Tetragonal BeMgSn2As4 from first principles

BeMgSn2As4 was modelled from BeCdSn2As4 (I-4) by replacing Cd by Mg.

How was it computed?
Our DFT code relaxed the cell in r2SCAN, with our DFT code's soft PAW datasets, plane waves to 500 eV, Gaussian smearing of 0.02 eV. That geometry also served for the hybrid HSE06 (our DFT code).

Computing times, on virtual CPUs of a shared AMD EPYC server
Method | k-points | One run
r2SCAN (our DFT code) | 6×6×6 | 69 s on 1 CPU
rSCAN (VASP) | 6×6×6 | not given
HSE06 (our DFT code) | 3×3×3 | 71 s on 1 CPU
Hartree-Fock (our DFT code) | 3×3×3 | 2.2 min on 1 CPU
One run is the wall time to compute the 8-atom cell from scratch, at fixed geometry with those k-points, plus any analysis of its bands, orbitals and charges, which differs between methods.

In a related crystal, the mean lattice thermal conductivity at 300 K still moved with a new fit of force constants to other supercells, with denser k-meshes, and a denser mesh of phonons. For the thermal conductivity, force constants were fitted to randomly displaced supercells, with k-meshes of their own, for the phonons' Boltzmann equation with three-phonon, four-phonon and isotope scattering. The crystal is perfect, ordered and at its 0 K volume, and conduction and scattering by electrons are left out. With r2SCAN or PBEsol, half of about 90 measured crystals came within a fifth and nine in ten within a factor of 2, not counting the softest and most anharmonic, for which no value is given. A random alloy can conduct several times less than an ordered one, and tens of times less if its masses differ widely. A learned potential lacks long-range dipole forces, and is typically 10 to 25% from DFT.

What does the calculation predict?
Band gap (eV): r2SCAN gives 0.90, HSE06 gives 1.24
Formation energy (eV/atom): r2SCAN gives −0.316
Volume per atom (Å³): r2SCAN gives 24.81
Mean lattice thermal conductivity at 300 K (W/(m K)): r2SCAN gives 15.5

In r2SCAN the gap is direct; the valence edge is mainly As p; the conduction edge is mainly As p, Sn s and As s. Hartree-Fock typically makes a semiconductor's gap 5.9 eV too wide. Hartree-Fock in our DFT code disagrees on the band gap, giving 6.48 eV. LDA in the program GPAW disagrees on the band gap, giving 0.40 eV.

What is known of its stability?
At 0 K, r2SCAN finds no imaginary vibration at the zone centre.

Where are the atoms?
data_BeMgSn2As4
_symmetry_space_group_name_H-M 'I-4'
_symmetry_Int_Tables_number 82
_cell_length_a 5.809
_cell_length_b 5.809
_cell_length_c 11.768
_cell_angle_alpha 90
_cell_angle_beta 90
_cell_angle_gamma 90
loop_
_atom_site_label
_atom_site_fract_x
_atom_site_fract_y
_atom_site_fract_z
Be1 0 0 0
As1 0.2271 0.2221 0.1159
Mg1 0.5 0 0.25
Sn1 0 0 0.5
Sn2 0 0.5 0.25